Relaxed structures: MgTiTa2O8

One point defect at a time was put into MgTiTa2O8: O vacancy (site 3 of 4); Ti-on-Ta antisite (4-fold site); O interstitial. The perfect cell has 24 atoms. Its lattice was held, and the atoms relaxed.

A neutral O interstitial in MgTiTa2O8 (P2), 24-atom cell, relaxed in PBEsol:
25
Lattice="-4.5836 0 -5.0544 4.7161 0 -4.9509 4.6499 -5.6363 0.0518" pbc="T T T"
O 1.217 -0.666 -9.125
O 3.708 -5.081 -8.35
Mg 2.372 -3.821 -7.452
Ta 0.045 -1.014 -7.519
O 5.694 -5.024 -6.629
O 1.295 -2.161 -6.644
O 5.31 -2.331 -6.085
O -1.006 -0.695 -5.861
O 3.47 -0.636 -5.878
O 3.298 -3.544 -5.7
Ta -0.016 -4.623 -4.994
Ta 4.736 -4.571 -5.034
Ti -2.3 -1.925 -5.01
Ti 2.349 -1.895 -5.049
O 1.205 -3.444 -4.233
O 1.114 -0.679 -4.218
O 5.974 -3.515 -4.088
O 3.5 -2.166 -3.47
O 3.726 -5.085 -3.392
O -1.261 -2.128 -3.434
Mg 2.397 -3.89 -2.601
Ta 0.005 -0.937 -2.57
O 1.686 -2.053 -2.045
O 5.612 -5.126 -1.531
O 3.345 -3.458 -0.768
